Trigonal Cu2PbSnS5 from first principles

This crystal was derived from Cu2PbSnTe5 (P3m1; itself made from Ge2Sb2Te5 by substitution) by replacing Te by S.

Method
The geometry is from rev-vdW-DF2 (Quantum ESPRESSO, 60 Ry cutoff) under symmetry constraints. Values from LDA (GPAW) follow a separate relaxation.

Computing times, on virtual CPUs of a shared Intel Xeon server
Method | k-points | One run
rev-vdW-DF2 (Quantum ESPRESSO) | 11×11×3 | 8.5 min on 8 CPUs
LDA (GPAW) | 11×11×3 | not given
One run is the wall time to compute the 9-atom cell from scratch, at fixed geometry with those k-points, plus any analysis of its bands, orbitals and charges, which differs between methods.

A machine-learned potential finds that this structure, once disturbed, distorts and gains at least 53 meV per atom. The formation energy's elemental references include the S8 molecule. The density of states is a broadened average over interpolated bands, and can be 20% or more from the value at the Fermi level itself.

Structure
The crystal is trigonal (P3m1). Its primitive cell in fractional coordinates:
a, b, c = 3.709, 3.709, 14.708 Å; α, β, γ = 90°, 90°, 120°
Cu 0.3333 0.6667 0.9066
Cu 0.6667 0.3333 0.0911
Sn 0 0 0.6977
S 0 0 0.9933
S 0.6667 0.3333 0.8184
S 0.3333 0.6667 0.164
S 0.3333 0.6667 0.5991
S 0.6667 0.3333 0.419
Pb 0 0 0.3109

Properties
Method | Formation energy (eV/atom) | Volume per atom (Å³) | Density of states at E_F (states/eV per atom)
rev-vdW-DF2 | −0.285 | 19.47 | 0.70
LDA | −0.303 | 18.12 | 0.63

It has no band gap in rev-vdW-DF2, and the states at the Fermi level are mainly S p and Cu d.